Relaxed structures: IrMn7

A uniaxial stress strained IrMn7 along [001]. Positive strain is tensile. The atoms and the rest of the lattice relaxed, so that the only stress is the imposed one.

IrMn7 (Fm-3m), spin-polarized, relaxed in PBEsol (VASP):
{"group": "Fm-3m", "cell": {"a": 7.042}, "sites": [["Ir", "4b", 0, 0, 0.5], ["Mn", "4a", 0, 0, 0], ["Mn", "24d", 0, 0.25, 0.25]]}

IrMn7 (Fm-3m), spin-polarized, relaxed in r2SCAN (VASP) (doubtful):
{"group": "Fm-3m", "cell": {"a": 7.842}, "sites": [["Ir", "4b", 0, 0, 0.5], ["Mn", "4a", 0, 0, 0], ["Mn", "24d", 0, 0.25, 0.25]]}

IrMn7 (Fm-3m), -1% uniaxial strain along [001], spin-polarized, relaxed in PBEsol (VASP):
{"group": "I4/mmm", "cell": {"a": 4.997, "c": 6.971}, "sites": [["Ir", "2b", 0, 0, 0.5], ["Mn", "2a", 0, 0, 0], ["Mn", "4c", 0, 0.5, 0], ["Mn", "8f", 0.25, 0.25, 0.25]]}

IrMn7 (Fm-3m), -1% uniaxial strain along [001], spin-polarized, relaxed in r2SCAN (VASP) (doubtful):
{"group": "I4/mmm", "cell": {"a": 5.571, "c": 7.763}, "sites": [["Ir", "2b", 0, 0, 0.5], ["Mn", "2a", 0, 0, 0], ["Mn", "4c", 0, 0.5, 0], ["Mn", "8f", 0.25, 0.25, 0.25]]}

IrMn7 (Fm-3m), -0.5% uniaxial strain along [001], spin-polarized, relaxed in PBEsol (VASP):
{"group": "I4/mmm", "cell": {"a": 4.988, "c": 7.007}, "sites": [["Ir", "2b", 0, 0, 0.5], ["Mn", "2a", 0, 0, 0], ["Mn", "4c", 0, 0.5, 0], ["Mn", "8f", 0.25, 0.25, 0.25]]}

IrMn7 (Fm-3m), -0.5% uniaxial strain along [001], spin-polarized, relaxed in r2SCAN (VASP) (doubtful):
{"group": "I4/mmm", "cell": {"a": 5.556, "c": 7.803}, "sites": [["Ir", "2b", 0, 0, 0.5], ["Mn", "2a", 0, 0, 0], ["Mn", "4c", 0, 0.5, 0], ["Mn", "8f", 0.25, 0.25, 0.25]]}

IrMn7 (Fm-3m), +0.5% uniaxial strain along [001], spin-polarized, relaxed in PBEsol (VASP):
{"group": "I4/mmm", "cell": {"a": 4.971, "c": 7.077}, "sites": [["Ir", "2b", 0, 0, 0.5], ["Mn", "2a", 0, 0, 0], ["Mn", "4c", 0, 0.5, 0], ["Mn", "8f", 0.25, 0.25, 0.25]]}

IrMn7 (Fm-3m), +0.5% uniaxial strain along [001], spin-polarized, relaxed in r2SCAN (VASP) (doubtful):
{"group": "I4/mmm", "cell": {"a": 5.534, "c": 7.881}, "sites": [["Ir", "2b", 0, 0, 0.5], ["Mn", "2a", 0, 0, 0], ["Mn", "4c", 0, 0.5, 0], ["Mn", "8f", 0.25, 0.25, 0.25]]}

IrMn7 (Fm-3m), +1% uniaxial strain along [001], spin-polarized, relaxed in PBEsol (VASP):
{"group": "I4/mmm", "cell": {"a": 4.962, "c": 7.112}, "sites": [["Ir", "2b", 0, 0, 0.5], ["Mn", "2a", 0, 0, 0], ["Mn", "4c", 0, 0.5, 0], ["Mn", "8f", 0.25, 0.25, 0.25]]}

IrMn7 (Fm-3m), +1% uniaxial strain along [001], spin-polarized, relaxed in r2SCAN (VASP) (doubtful):
{"group": "I4/mmm", "cell": {"a": 5.516, "c": 7.92}, "sites": [["Ir", "2b", 0, 0, 0.5], ["Mn", "2a", 0, 0, 0], ["Mn", "4c", 0, 0.5, 0], ["Mn", "8f", 0.25, 0.25, 0.25]]}

IrMn7 (Fm-3m), +1% uniaxial strain along [001], other dimensions held, spin-polarized, relaxed in PBEsol (VASP):
{"group": "I4/mmm", "cell": {"a": 4.979, "c": 7.112}, "sites": [["Ir", "2b", 0, 0, 0.5], ["Mn", "2a", 0, 0, 0], ["Mn", "4c", 0, 0.5, 0], ["Mn", "8f", 0.25, 0.25, 0.25]]}

IrMn7 (Fm-3m), +1% uniaxial strain along [001], other dimensions held, spin-polarized, relaxed in r2SCAN (VASP) (doubtful):
{"group": "I4/mmm", "cell": {"a": 5.545, "c": 7.92}, "sites": [["Ir", "2b", 0, 0, 0.5], ["Mn", "2a", 0, 0, 0], ["Mn", "4c", 0, 0.5, 0], ["Mn", "8f", 0.25, 0.25, 0.25]]}
